Crystal record: Ta6Zr6PdPt3 (R3)

Ta6Zr6PdPt3 was derived from Ta3Nb3Pt2 (R32) by replacing 25% of the Pt by Pd in an ordered pattern, then replacing Nb by Zr.

r2SCAN: meta-GGA DFT (VASP), gave the structure
PBEsol: plane-wave DFT (VASP), relaxed for itself
MACE-MPA-0: machine-learned potential, relaxed for itself
OFR2: meta-GGA DFT (VASP), at the r2SCAN geometry

Computing times, on virtual CPUs of a shared AMD EPYC server
Method | k-points | One run
r2SCAN (VASP) | 6×6×6 | not given
r2SCAN (GPAW) | 6×6×6 | 18 min on 8 CPUs
PBEsol (VASP) | 6×6×6 | not given
OFR2 (VASP) | 6×6×6 | not given
MACE-MPA-0 | n/a | under 1 s on 1 CPU
One run is the wall time to compute the 16-atom cell from scratch, at fixed geometry with those k-points, plus any analysis of its bands, orbitals and charges, which differs between methods.

OFR2 is an orbital-free form of r2SCAN, made for metals, which takes the density's Laplacian in place of the kinetic energy density. The density of states is a broadened average over interpolated bands, and can be 20% or more from the value at the Fermi level itself.

Method | Formation energy (eV/atom) | Volume per atom (Å³) | Bulk modulus (GPa) | Density of states within 0.4 eV of E_F (states/eV per atom)
r2SCAN | −0.438 | 18.59 | n/a | 0.65
PBEsol | −0.423 | 18.15 | n/a | 0.71
MACE-MPA-0 | −0.365 | 18.61 | 175 | n/a
OFR2 | n/a | n/a | n/a | 0.71

It has no band gap in r2SCAN, and the states at the Fermi level are mainly Ta d and Zr d.

At 0 K, MACE-MPA-0 finds no imaginary vibration at the zone centre.

{"space_group": "R3 (No. 146, hexagonal axes)", "abc_angstrom": [7.495, 7.495, 18.347], "angles": [90, 90, 120], "sites": [["Zr", "9b", 0.6661, 0.0804, 0.0831], ["Zr", "9b", 0.2525, 0.2519, 0.2501], ["Ta", "9b", 0.091, 0.422, 0.1662], ["Ta", "9b", 0.0001, 0.2465, 0.0005], ["Pd", "3a", 0, 0, 0.8757], ["Pt", "3a", 0, 0, 0.3751], ["Pt", "3a", 0, 0, 0.6248], ["Pt", "3a", 0, 0, 0.1247]]}